Relaxed structures: MgCd4Se2Te3

Films of MgCd4Se2Te3 with (100) faces were cut to different thicknesses. Each has the bulk's composition, and bare surfaces. Indices refer to the conventional cell of the ordered crystal (I-4m2). The in-plane lattice was held at the bulk's, and all atoms relaxed.

The (100) surface of MgCd4Se2Te3 (I-4m2), 4.5 Å film, relaxed in PBEsol (Quantum ESPRESSO):
20
Lattice="4.49 0 0 0 31.0558 0 0 0 15.245" pbc="T T F"
Te 0 4.305 6.145
Te 0 23.028 6.13
Te 0 10.713 6.173
Se 0 16.715 6.347
Se 0 29.415 6.486
Mg 2.245 15.852 7.216
Cd 2.245 3.155 7.271
Cd 2.245 9.57 7.312
Cd 2.245 21.874 7.258
Cd 2.245 28.415 7.382
Cd 0 12.887 7.863
Cd 0 25.098 7.933
Mg 0 0.324 8.029
Cd 0 6.346 7.987
Cd 0 18.683 7.974
Se 2.245 13.887 8.759
Se 2.245 1.187 8.898
Te 2.245 7.5 9.115
Te 2.245 19.833 9.1
Te 2.245 26.241 9.072

The (100) surface of MgCd4Se2Te3 (I-4m2), 6.7 Å film, relaxed in PBEsol (Quantum ESPRESSO):
30
Lattice="4.49 0 0 0 31.0558 0 0 0 17.4901" pbc="T T F"
Te 0 11.131 6.23
Te 0 23.272 6.249
Te 0 4.539 6.255
Se 0 16.755 6.418
Se 0 29.704 6.476
Mg 2.245 15.683 6.936
Cd 2.245 3.149 7.004
Cd 2.245 9.723 6.955
Cd 2.245 21.853 6.957
Cd 2.245 28.495 7.001
Se 2.245 1.214 8.745
Cd 0 5.858 8.745
Te 2.245 7.605 8.745
Cd 0 12.411 8.745
Se 2.245 13.9 8.745
Cd 0 17.997 8.745
Te 2.245 19.733 8.745
Cd 0 24.576 8.745
Te 2.245 26.319 8.745
Mg 0 30.909 8.745
Cd 2.245 3.149 10.486
Cd 2.245 9.723 10.535
Cd 2.245 21.853 10.533
Cd 2.245 28.495 10.489
Mg 2.245 15.683 10.554
Se 0 29.704 11.014
Se 0 16.755 11.072
Te 0 4.539 11.235
Te 0 23.272 11.241
Te 0 11.131 11.26

The (100) surface of MgCd4Se2Te3 (I-4m2), 9.0 Å film, relaxed in PBEsol (Quantum ESPRESSO):
40
Lattice="4.49 0 0 0 31.0558 0 0 0 19.7351" pbc="T T F"
Te 0 23.25 6.063
Te 0 4.425 6.223
Te 0 11.12 6.247
Se 0 16.703 6.432
Se 0 29.77 6.41
Cd 2.245 21.95 6.987
Cd 2.245 28.612 7.036
Cd 2.245 9.794 7.147
Cd 2.245 3.162 7.206
Mg 2.245 15.736 7.156
Cd 0 24.734 8.415
Cd 0 5.988 8.519
Cd 0 18.23 8.536
Cd 0 12.502 8.668
Te 2.245 26.406 8.718
Mg 0 30.972 8.653
Te 2.245 19.901 8.829
Se 2.245 1.229 8.922
Te 2.245 7.657 8.896
Se 2.245 13.947 8.951
Se 0 16.757 10.813
Te 0 23.185 10.839
Se 0 29.475 10.784
Te 0 4.373 10.906
Te 0 10.878 11.017
Mg 2.245 15.444 11.082
Cd 2.245 28.03 11.068
Cd 2.245 2.702 11.199
Cd 2.245 21.516 11.216
Cd 2.245 9.206 11.32
Cd 0 18.69 12.529
Mg 0 0.208 12.579
Cd 0 25.321 12.588
Cd 0 6.422 12.749
Cd 0 13.084 12.7
Se 2.245 1.175 13.303
Se 2.245 14.242 13.325
Te 2.245 19.952 13.512
Te 2.245 26.648 13.488
Te 2.245 7.722 13.672
